Relaxed structures: BaBS3

In BaBS3, every S atom was replaced by O, Se or Te. Each began in the structure of BaBS3, and the atoms and the lattice relaxed within its symmetry.

BaBSe3 (P1), relaxed in r2SCAN:
10
Lattice="4.5923 -0.0555 -0.0162 0.2884 7.0575 0.0061 2.0437 3.2374 9.0846" pbc="T T T"
Se 2.103 4.36 0.674
Se 2.364 1.179 2.108
B 1.809 3.007 2.082
Se 4.549 5.691 3.078
Se 5.426 3.556 3.639
Ba 2.237 6.587 5.149
Se 4.631 8.499 6.754
Se 4.431 5.113 7.29
B 4.44 6.945 7.926
Ba 6.893 10.205 9.04

BaBTe3 (P1), relaxed in r2SCAN:
10
Lattice="4.8865 -0.2158 -0.0966 0.0591 7.6855 0.0066 1.8993 3.4643 9.7089" pbc="T T T"
Ba 4.795 -0.148 -0.062
Te 1.738 4.683 0.564
B 1.691 3.244 2.199
Te 2.492 1.265 2.276
Te 4.526 6.12 3.229
Te 5.596 3.666 3.911
Ba 2.138 7.051 5.552
Te 4.792 9.076 7.069
Te 4.456 5.329 7.726
B 4.394 7.393 8.382

BaBSe3 (P1), held on the lattice of BaBS3, relaxed in PBEsol:
10
Lattice="4.3515 -0.0557 0.0094 0.2683 6.5721 0.0078 1.9832 3.0133 8.5744" pbc="T T T"
Se 2.188 4.154 0.717
Se 2.308 0.954 1.981
B 1.837 2.779 2.074
Se 4.261 5.325 2.907
Se 5.161 3.252 3.626
Ba 2.07 6.158 4.916
Se 4.3 8.055 6.267
Se 4.168 4.697 6.842
B 4.205 6.519 7.467
Ba 2.213 9.48 8.405

BaBSe3 (P1), held on the lattice of BaBS3, relaxed in r2SCAN:
10
Lattice="4.4279 -0.0629 0.005 0.2637 6.6882 0.0132 2.0048 3.0711 8.704" pbc="T T T"
Se 2.161 4.195 0.708
Se 2.359 1.021 2.015
B 1.829 2.827 2.078
Se 4.337 5.372 2.971
Se 5.253 3.305 3.64
Ba 2.107 6.277 4.969
Se 4.376 8.167 6.396
Se 4.24 4.808 6.958
B 4.267 6.626 7.585
Ba 2.236 9.678 8.572
